Relaxed structures: RuAl2

One point defect at a time was put into RuAl2: Ru-on-Al antisite; Al-on-Ru antisite. The perfect cell has 27 atoms. Its lattice was held, and the atoms relaxed.

A neutral Ru-on-Al antisite in RuAl2 (I4/mmm), 27-atom cell, relaxed in PBE (GPAW):
{"group": "I4mm", "cell": {"a": 9.463, "c": 8.475}, "sites": [["Al", "2a", 0, 0, 0.6617], ["Al", "8c", 0.154, 0.154, 0.1477], ["Al", "8c", 0.1742, 0.1742, 0.8335], ["Al", "8d", 0, 0.3165, 0.3503], ["Al", "8d", 0, 0.3469, 0.667], ["Ru", "2a", 0, 0, 0.3249], ["Ru", "2a", 0, 0, 0.9668], ["Ru", "8c", 0.1696, 0.1696, 0.523], ["Ru", "8d", 0, 0.3347, 0.9902]]}

A neutral Al-on-Ru antisite in RuAl2 (I4/mmm), 27-atom cell, relaxed in PBE (GPAW):
{"group": "I4/mmm", "cell": {"a": 9.463, "c": 8.475}, "sites": [["Al", "2a", 0, 0, 0], ["Al", "4e", 0, 0, 0.345], ["Al", "16m", 0.1701, 0.1701, 0.1622], ["Al", "16n", 0, 0.334, 0.3407], ["Ru", "8h", 0.167, 0.167, 0.5], ["Ru", "8i", 0, 0.3294, 0]]}
